Crystal record: InB2NAsP (Pm)

This crystal was derived from InAl2NAs2 (P3m1; itself made from AlAs by substitution) by making a 1 + 1 superlattice of As and P (11-20) planes (on the ordered crystal's own axes), then replacing Al by B.

How was it computed?
We optimised the atoms and lattice with plane-wave r2SCAN in VASP, keeping the symmetry. We then ran the hybrid HSE06 (VASP) on the result. For comparison we relaxed it with PBEsol (VASP).

Computing times, on virtual CPUs of a shared Intel Xeon server
Method | k-points | One run
r2SCAN (VASP) | 7×4×3 | 4.5 min on 1 CPU
PBEsol (VASP) | 7×4×3 | 2.2 min on 1 CPU
HSE06 (VASP) | 4×2×2 | 2.5 min on 8 CPUs
One run is the wall time to compute the 12-atom cell from scratch, at fixed geometry with those k-points, plus any analysis of its bands, orbitals and charges, which differs between methods.

The formation energy's elemental references include orthorhombic P. Optical values are for the mean permittivity over polarisations, from direct transitions, broadened by 0.1 eV or more, and lack excitons, local fields and phonons. They have a k-mesh of their own (10×6×4), which can leave them a few per cent off. For HSE06 they come from the transitions of r2SCAN, all moved by the difference between the direct gaps, which can jump by a few tenths of an eV where that gap changes its k-point or its bands. The onset of absorption is not the band gap. In tests on known crystals, it was typically 23% too low in PBEsol and 8% too low in r2SCAN, but 9% too high with the hybrid HSE06.

Where are the atoms?
The crystal is monoclinic (Pm). Its primitive cell in extended XYZ format, in Å:
12
Lattice="0 0 -3.3746 -0.0025 -5.8462 0 -8.4091 -0.0034 0" pbc="T T T"
N -3.937 -1.948 0
N -3.931 -4.876 -1.687
B -8.163 -5.797 0
B -8.268 -2.981 -1.687
B -5.476 -1.904 0
B -5.464 -4.916 -1.687
P -0.458 -3.914 0
P -6.187 -5.844 0
As -0.457 -0.962 -1.687
As -6.216 -2.927 -1.687
In -3.049 -3.903 0
In -3.07 -0.973 -1.687

What does the calculation predict?
Property | Method and value
Band gap (eV) | r2SCAN gives 0.35, HSE06 gives 0.95, PBEsol gives 0.08
Formation energy (eV/atom) | r2SCAN gives −0.238, PBEsol gives −0.174
Volume per atom (Å³) | r2SCAN gives 13.82, PBEsol gives 13.69
Onset of strong absorption (10 per μm), in eV | r2SCAN gives 2.62, HSE06 gives 3.05, PBEsol gives 2.33

In r2SCAN the gap is direct; the valence edge is mainly As p, B p and N p.

What is known of its stability?
At 0 K, the machine-learned potential SevenNet-0 finds no imaginary vibration in a supercell of 24 atoms.